Cubic Ca3CoO from first principles

Ca3CoO was built from Ca3ZnO (Pm-3m) by replacing Zn by Co.

How was it computed?
Structure relaxed by r2SCAN in our DFT code. Relaxed separately: the hybrid HSE06 (our DFT code) and PBEsol (our DFT code).

Computing times, on virtual CPUs of a shared AMD EPYC server
Method | k-points | One run
r2SCAN (our DFT code) | 8×8×8 | 46 s on 1 CPU
r2SCAN (VASP) | 8×8×8 | not given
PBEsol (our DFT code) | 8×8×8 | 26 s on 1 CPU
r2SCAN+SOC (VASP) | 8×8×8 | not given
r2SCAN+rVV10 (our DFT code) | 8×8×8 | 32 s on 1 CPU
r2SCAN-L (VASP) | 8×8×8 | not given
HSE06 (our DFT code) | 7×7×7 | 51 s on 6 CPUs
One run is the wall time to compute the 5-atom cell from scratch, at fixed geometry with those k-points, plus any analysis of its bands, orbitals and charges, which differs between methods.

r2SCAN tends to overstate a metal's moments. HSE06 tends to make a metal's bands too wide and its moments too large, so a GGA is often nearer to measurement. Bulk Ca3CoO was computed with parallel spins. At its relaxed geometry under PBEsol, the lower of two antiparallel starts ends about 25 meV per magnetic atom higher, and no other order was tried. That test may not hold for r2SCAN, which finds much larger moments.

Where are the atoms?
{"space_group": "Pm-3m (No. 221)", "abc_angstrom": [4.762, 4.762, 4.762], "angles": [90, 90, 90], "sites": [["O", "1b", 0.5, 0.5, 0.5], ["Ca", "3c", 0, 0.5, 0.5], ["Co", "1a", 0, 0, 0]]}

What does the calculation predict?
Property | Method and value
Formation energy (eV/atom) | r2SCAN gives −1.045, PBEsol gives −0.888
Spin moment per atom (μB) | r2SCAN gives 0.15, HSE06 gives 0.29, PBEsol gives 0.14
Volume per atom (Å³) | r2SCAN gives 21.60, PBEsol gives 20.33
Bulk modulus (GPa) | r2SCAN gives 51, PBEsol gives 51

It has no band gap in r2SCAN. It has none in HSE06 either. With 10×10×10 k-points in place of 8×8×8, r2SCAN gives a spin moment per atom of 0.18 μB.

What is known of its stability?
At 0 K, PBEsol finds no imaginary vibration at the zone centre, though the machine-learned potential PET-OMat-S finds it unstable, with imaginary vibration in a supercell of 40 atoms (down to 35i cm⁻¹).